Ta3C2S (P63/mmc)

This crystal was modelled from Ta3B2S (P63/mmc) by replacing B by C.

Method
Structure relaxed by PBEsol in our DFT code. Relaxed separately: the machine-learned potential MACE-MPA-0.

Computing times, on virtual CPUs of a shared AMD EPYC server
Method | k-points | One run
PBEsol (our DFT code) | 10×10×2 | 18 s on 1 CPU
r2SCAN (our DFT code) | 10×10×2 | 30 s on 1 CPU
MS1 (VASP) | 10×10×2 | not given
HSE06 (our DFT code) | 10×10×2 | 53 s on 4 CPUs
MACE-MPA-0 | n/a | under 1 s on 1 CPU
One run is the wall time to compute the 12-atom cell from scratch, at fixed geometry with those k-points, plus any analysis of its bands, orbitals and charges, which differs between methods.

The formation energy's elemental references include diamond-cubic C and the S8 molecule. The resistivity is only the part that phonons cause in a perfect, ordered crystal, by the Boltzmann equation with harmonic phonons and no thermal expansion. In tests, half of 74 compounds measured 1.1 to 2 times r2SCAN's value, or 1.2 to 2.1 times PBEsol's, in part from their defects. A quarter measured more, carbides often several times as much, and a few about a third less than was computed. Spin-orbit coupling is left out, and can matter with Ta: in tests with Ta, W, Re, Ir and Pt, leaving it out put the resistivity 4 to 36% low. The mean over directions is the inverse of the mean conductivity, and is near a polycrystal's value.

Structure
data_Ta3C2S
_symmetry_space_group_name_H-M 'P63/mmc'
_symmetry_Int_Tables_number 194
_cell_length_a 3.151
_cell_length_b 3.151
_cell_length_c 17.158
_cell_angle_alpha 90
_cell_angle_beta 90
_cell_angle_gamma 120
loop_
_atom_site_label
_atom_site_fract_x
_atom_site_fract_y
_atom_site_fract_z
C1 0.6667 0.3333 0.0745
S1 0 0 0.25
Ta1 0 0 0
Ta2 0.3333 0.6667 0.1461

Stability
At 0 K, PBEsol finds no imaginary vibration in a supercell of 600 atoms.

Properties
Method | Formation energy (eV/atom) | Volume per atom (Å³) | Resistivity from phonons at 300 K (mean over directions), in μΩ cm | Bulk modulus (GPa)
PBEsol | −0.767 | 12.30 | 32.8 | 275
MACE-MPA-0 | −0.713 | 12.70 | n/a | 270

It has no band gap in PBEsol, and the states at the Fermi level are mainly Ta d. It has none in HSE06 either.